Computed properties of Ti3NbC2N2 (R3m)

The starting structure is that of TiN (Fm-3m), with 1/4 of the Ti replaced by Nb and 1/2 of the N replaced by C in one ordered arrangement.

How was it computed?
Structure relaxed by r2SCAN in our DFT code. Relaxed separately: PBEsol (our DFT code) and the machine-learned potential PET-MAD-S 1.6.

Computing times, on virtual CPUs of a shared AMD EPYC server
Method | k-points | One run
r2SCAN (our DFT code) | 13×13×13 | 2.4 min on 1 CPU
r2SCAN (VASP) | 13×13×13 | not given
PBEsol (our DFT code) | 13×13×13 | 1.7 min on 1 CPU
r2SCAN+rVV10 (our DFT code) | 13×13×13 | 97 s on 1 CPU
HSE06 (our DFT code) | 12×12×12 | 2.4 min on 16 CPUs
PET-MAD-S 1.6 | n/a | under 1 s on 1 CPU
One run is the wall time to compute the 8-atom cell from scratch, at fixed geometry with those k-points, plus any analysis of its bands, orbitals and charges, which differs between methods.

The formation energy's elemental references include diamond-cubic C. The density of states is a broadened average over interpolated bands, and can be 20% or more from the value at the Fermi level itself.

What does the calculation predict?
Property | r2SCAN | PBEsol | PET-MAD-S 1.6
Formation energy (eV/atom) | −1.368 | −1.311 | −1.394
Volume per atom (Å³) | 10.12 | 9.91 | 10.20
Bulk modulus (GPa) | n/a | 292 | 251
Density of states at E_F (states/eV per atom) | 0.36 | 0.36 | n/a
Shear modulus (GPa) | n/a | 200 | 155
Debye temperature from elasticity (K) | n/a | 882 | 782
Highest phonon at Γ (cm⁻¹) | n/a | 692 | 636

It has no band gap in r2SCAN, and the states at the Fermi level are mainly Ti d and Nb d. It has none in HSE06 either.

What is known of its stability?
At 0 K, PBEsol finds no imaginary vibration at the zone centre.

Where are the atoms?
The crystal is trigonal (R3m). Its primitive cell in fractional coordinates:
a, b, c = 3.06, 3.06, 10.143 Å; α, β, γ = 90°, 81.33°, 60°
C 0.7524 0.6238 0.8715
C 0.2535 0.8733 0.6198
N 0.7511 0.1245 0.3734
N 0.2429 0.3786 0.1357
Ti 0.5023 0.2489 0.7466
Ti 0.9995 0.5002 0.5007
Ti 0.4982 0.7509 0.2527
Nb 0.0002 0.9999 0.9997